Relaxed structures: TaSe2

In TaSe2, one Se atom in 32 (site 2 of 2) was replaced by S, Br or Sb. All runs used one cell of 48 atoms, in which the atoms and the lattice relaxed.

TaSe2 (P63/mmc), relaxed in rVV10 (our DFT code):
{"group": "P6_3/mmc", "cell": {"a": 3.515, "c": 25.412}, "sites": [["Se", "4f", "1/3", "2/3", 0.1838], ["Se", "4f", "1/3", "2/3", 0.5659], ["Ta", "2a", 0, 0, 0], ["Ta", "2b", 0, 0, 0.25]]}

TaSe2 (P63/mmc), relaxed in HSE06+D3(BJ) (our DFT code):
{"group": "P6_3/mmc", "cell": {"a": 3.403, "c": 24.047}, "sites": [["Se", "4f", "1/3", "2/3", 0.1812], ["Se", "4f", "1/3", "2/3", 0.5687], ["Ta", "2a", 0, 0, 0], ["Ta", "2b", 0, 0, 0.25]]}

TaSe2 (P63/mmc), relaxed in rev-vdW-DF2 (CP2K):
{"group": "P6_3/mmc", "cell": {"a": 3.476, "c": 25.335}, "sites": [["Se", "4f", "1/3", "2/3", 0.0657], ["Se", "4f", "1/3", "2/3", 0.684], ["Ta", "2a", 0, 0, 0], ["Ta", "2b", 0, 0, 0.25]]}

S substituting for Se (site 2 of 2) in TaSe2 (P63/mmc), 1 in 32, relaxed in r2SCAN+D3(BJ) (our DFT code) (doubtful: the cells may differ in a second way, such as a distortion that only some of them made, so their differences needn't come from the stated change):
{"group": "P3m1", "cell": {"a": 6.929, "c": 25.157}, "sites": [["S", "1a", 0, 0, 0.6868], ["Se", "1a", 0, 0, 0.0646], ["Se", "1a", 0, 0, 0.4358], ["Se", "1a", 0, 0, 0.8182], ["Se", "1c", "2/3", "1/3", 0.1871], ["Se", "1c", "2/3", "1/3", 0.3136], ["Se", "1c", "2/3", "1/3", 0.566], ["Se", "1c", "2/3", "1/3", 0.9342], ["Se", "3d", 0.0001, 0.5, 0.4358], ["Se", "3d", 0.1664, 0.3328, 0.5662], ["Se", "3d", 0.1669, 0.3339, 0.9345], ["Se", "3d", 0.168, 0.3361, 0.184], ["Se", "3d", 0.1681, 0.3361, 0.3166], ["Se", "3d", 0.5002, 0.0005, 0.0648], ["Se", "3d", 0.5013, 0.0026, 0.8129], ["Se", "3d", 0.5014, 0.0029, 0.684], ["Ta", "1b", "1/3", "2/3", 0.2503], ["Ta", "1b", "1/3", "2/3", 0.5014], ["Ta", "1b", "1/3", "2/3", 0.7486], ["Ta", "1b", "1/3", "2/3", 0.9997], ["Ta", "3d", 0.3142, 0.1571, 0.7484], ["Ta", "3d", 0.319, 0.1595, 0.2503], ["Ta", "3d", 0.3338, 0.1669, 0.9995], ["Ta", "3d", 0.3338, 0.1669, 0.5009]]}

S substituting for Se (site 2 of 2) in TaSe2 (P63/mmc), 1 in 32, relaxed in HSE06+D3(BJ) (our DFT code) (doubtful: the cells may differ in a second way, such as a distortion that only some of them made, so their differences needn't come from the stated change):
{"group": "P3m1", "cell": {"a": 6.805, "c": 24.02}, "sites": [["S", "1a", 0, 0, 0.6832], ["Se", "1a", 0, 0, 0.0682], ["Se", "1a", 0, 0, 0.4321], ["Se", "1a", 0, 0, 0.8216], ["Se", "1c", "2/3", "1/3", 0.1841], ["Se", "1c", "2/3", "1/3", 0.3165], ["Se", "1c", "2/3", "1/3", 0.5696], ["Se", "1c", "2/3", "1/3", 0.9305], ["Se", "3d", 0.1664, 0.3327, 0.5698], ["Se", "3d", 0.1672, 0.3343, 0.9309], ["Se", "3d", 0.1681, 0.3361, 0.1807], ["Se", "3d", 0.1681, 0.3363, 0.3199], ["Se", "3d", 0.5001, 0.0001, 0.4321], ["Se", "3d", 0.5004, 0.0009, 0.0685], ["Se", "3d", 0.5015, 0.003, 0.8161], ["Se", "3d", 0.5015, 0.003, 0.6811], ["Ta", "1b", "1/3", "2/3", 0.2503], ["Ta", "1b", "1/3", "2/3", 0.5014], ["Ta", "1b", "1/3", "2/3", 0.7487], ["Ta", "1b", "1/3", "2/3", 0.9999], ["Ta", "3d", 0.3132, 0.1566, 0.7485], ["Ta", "3d", 0.3182, 0.1591, 0.2503], ["Ta", "3d", 0.3339, 0.167, 0.5008], ["Ta", "3d", 0.334, 0.167, 0.9995]]}

Br substituting for Se (site 2 of 2) in TaSe2 (P63/mmc), 1 in 32, relaxed in r2SCAN+D3(BJ) (our DFT code) (doubtful: the cells may differ in a second way, such as a distortion that only some of them made, so their differences needn't come from the stated change):
{"group": "P3m1", "cell": {"a": 6.931, "c": 25.334}, "sites": [["Br", "1a", 0, 0, 0.6851], ["Se", "1a", 0, 0, 0.066], ["Se", "1a", 0, 0, 0.4334], ["Se", "1a", 0, 0, 0.8119], ["Se", "1c", "2/3", "1/3", 0.1816], ["Se", "1c", "2/3", "1/3", 0.3176], ["Se", "1c", "2/3", "1/3", 0.563], ["Se", "1c", "2/3", "1/3", 0.9366], ["Se", "3d", 0.0003, 0.5001, 0.4334], ["Se", "3d", 0.0004, 0.5002, 0.0658], ["Se", "3d", 0.0021, 0.501, 0.8179], ["Se", "3d", 0.0028, 0.5014, 0.6853], ["Se", "3d", 0.1654, 0.3307, 0.1855], ["Se", "3d", 0.1654, 0.3307, 0.3137], ["Se", "3d", 0.1664, 0.3329, 0.9363], ["Se", "3d", 0.1668, 0.3336, 0.5628], ["Ta", "1b", "1/3", "2/3", 0.001], ["Ta", "1b", "1/3", "2/3", 0.2496], ["Ta", "1b", "1/3", "2/3", 0.4981], ["Ta", "1b", "1/3", "2/3", 0.7517], ["Ta", "3d", 0.333, 0.1665, 0.0012], ["Ta", "3d", 0.3335, 0.1667, 0.4981], ["Ta", "3d", 0.3493, 0.1747, 0.2496], ["Ta", "3d", 0.3554, 0.1777, 0.7519]]}

Br substituting for Se (site 2 of 2) in TaSe2 (P63/mmc), 1 in 32, relaxed in HSE06+D3(BJ) (our DFT code) (doubtful: the cells may differ in a second way, such as a distortion that only some of them made, so their differences needn't come from the stated change):
{"group": "P3m1", "cell": {"a": 6.801, "c": 24.2}, "sites": [["Br", "1a", 0, 0, 0.6833], ["Se", "1a", 0, 0, 0.0696], ["Se", "1a", 0, 0, 0.4297], ["Se", "1a", 0, 0, 0.8159], ["Se", "1c", "2/3", "1/3", 0.178], ["Se", "1c", "2/3", "1/3", 0.321], ["Se", "1c", "2/3", "1/3", 0.5666], ["Se", "1c", "2/3", "1/3", 0.9329], ["Se", "3d", 0.0005, 0.5003, 0.4298], ["Se", "3d", 0.0008, 0.5004, 0.0693], ["Se", "3d", 0.0024, 0.5012, 0.682], ["Se", "3d", 0.0024, 0.5012, 0.8213], ["Se", "3d", 0.1652, 0.3305, 0.1823], ["Se", "3d", 0.1653, 0.3305, 0.3167], ["Se", "3d", 0.1663, 0.3325, 0.9325], ["Se", "3d", 0.1669, 0.3337, 0.5664], ["Ta", "1b", "1/3", "2/3", 0.0007], ["Ta", "1b", "1/3", "2/3", 0.2495], ["Ta", "1b", "1/3", "2/3", 0.4982], ["Ta", "1b", "1/3", "2/3", 0.7517], ["Ta", "3d", 0.3327, 0.1664, 0.0011], ["Ta", "3d", 0.3334, 0.1667, 0.498], ["Ta", "3d", 0.3502, 0.1751, 0.2495], ["Ta", "3d", 0.3543, 0.1771, 0.7521]]}

Sb substituting for Se (site 2 of 2) in TaSe2 (P63/mmc), 1 in 32, relaxed in r2SCAN+D3(BJ) (our DFT code) (doubtful: the cells may differ in a second way, such as a distortion that only some of them made, so their differences needn't come from the stated change):
{"group": "P3m1", "cell": {"a": 6.935, "c": 25.292}, "sites": [["Sb", "1a", 0, 0, 0.6717], ["Se", "1a", 0, 0, 0.0652], ["Se", "1a", 0, 0, 0.4344], ["Se", "1a", 0, 0, 0.8185], ["Se", "1c", "2/3", "1/3", 0.1868], ["Se", "1c", "2/3", "1/3", 0.3125], ["Se", "1c", "2/3", "1/3", 0.5642], ["Se", "1c", "2/3", "1/3", 0.9357], ["Se", "3d", 0.1663, 0.3326, 0.564], ["Se", "3d", 0.1667, 0.3334, 0.9357], ["Se", "3d", 0.168, 0.336, 0.3157], ["Se", "3d", 0.1681, 0.3362, 0.1838], ["Se", "3d", 0.5001, 0.0002, 0.0652], ["Se", "3d", 0.5002, 0.0003, 0.4343], ["Se", "3d", 0.5003, 0.0007, 0.687], ["Se", "3d", 0.5013, 0.0026, 0.8163], ["Ta", "1b", "1/3", "2/3", 0.0004], ["Ta", "1b", "1/3", "2/3", 0.2498], ["Ta", "1b", "1/3", "2/3", 0.4987], ["Ta", "1b", "1/3", "2/3", 0.7515], ["Ta", "3d", 0.3189, 0.1595, 0.2497], ["Ta", "3d", 0.3218, 0.1609, 0.752], ["Ta", "3d", 0.3331, 0.1665, 0.4993], ["Ta", "3d", 0.3335, 0.1667, 0.0005]]}

Sb substituting for Se (site 2 of 2) in TaSe2 (P63/mmc), 1 in 32, relaxed in HSE06+D3(BJ) (our DFT code) (doubtful: the cells may differ in a second way, such as a distortion that only some of them made, so their differences needn't come from the stated change):
{"group": "P3m1", "cell": {"a": 6.794, "c": 24.109}, "sites": [["Sb", "1a", 0, 0, 0.6672], ["Se", "1a", 0, 0, 0.0691], ["Se", "1a", 0, 0, 0.4308], ["Se", "1a", 0, 0, 0.8219], ["Se", "1c", "2/3", "1/3", 0.1836], ["Se", "1c", "2/3", "1/3", 0.3158], ["Se", "1c", "2/3", "1/3", 0.5683], ["Se", "1c", "2/3", "1/3", 0.9317], ["Se", "3d", 0.1655, 0.3311, 0.5685], ["Se", "3d", 0.1668, 0.3336, 0.9317], ["Se", "3d", 0.1679, 0.3357, 0.3193], ["Se", "3d", 0.1681, 0.3363, 0.1804], ["Se", "3d", 0.5, 0, 0.4306], ["Se", "3d", 0.5003, 0.0006, 0.0692], ["Se", "3d", 0.5004, 0.0008, 0.6831], ["Se", "3d", 0.5016, 0.0032, 0.8192], ["Ta", "1b", "1/3", "2/3", 0.0004], ["Ta", "1b", "1/3", "2/3", 0.25], ["Ta", "1b", "1/3", "2/3", 0.499], ["Ta", "1b", "1/3", "2/3", 0.751], ["Ta", "3d", 0.3186, 0.1593, 0.2498], ["Ta", "3d", 0.3217, 0.1609, 0.7517], ["Ta", "3d", 0.3329, 0.1664, 0.4996], ["Ta", "3d", 0.3335, 0.1668, 0.0005]]}

Sb substituting for Se (site 2 of 2) in TaSe2 (P63/mmc), 1 in 32, relaxed in rev-vdW-DF2 (CP2K) (doubtful: the cells may differ in a second way, such as a distortion that only some of them made, so their differences needn't come from the stated change):
{"group": "P3m1", "cell": {"a": 6.948, "c": 25.498}, "sites": [["Sb", "1a", 0, 0, 0.6714], ["Se", "1a", 0, 0, 0.0662], ["Se", "1a", 0, 0, 0.433], ["Se", "1a", 0, 0, 0.8198], ["Se", "1c", "2/3", "1/3", 0.1857], ["Se", "1c", "2/3", "1/3", 0.3131], ["Se", "1c", "2/3", "1/3", 0.5639], ["Se", "1c", "2/3", "1/3", 0.9357], ["Se", "3d", 0.1667, 0.3334, 0.9356], ["Se", "3d", 0.1669, 0.3338, 0.5634], ["Se", "3d", 0.1676, 0.3352, 0.3157], ["Se", "3d", 0.1677, 0.3354, 0.1832], ["Se", "3d", 0.5001, 0.0002, 0.0662], ["Se", "3d", 0.5001, 0.0003, 0.6871], ["Se", "3d", 0.5004, 0.0008, 0.4327], ["Se", "3d", 0.5013, 0.0025, 0.8178], ["Ta", "1b", "1/3", "2/3", 0.0009], ["Ta", "1b", "1/3", "2/3", 0.2495], ["Ta", "1b", "1/3", "2/3", 0.4973], ["Ta", "1b", "1/3", "2/3", 0.7521], ["Ta", "3d", 0.3224, 0.1612, 0.2494], ["Ta", "3d", 0.3239, 0.1619, 0.7532], ["Ta", "3d", 0.3329, 0.1664, 0.4984], ["Ta", "3d", 0.3333, 0.1667, 0.001]]}
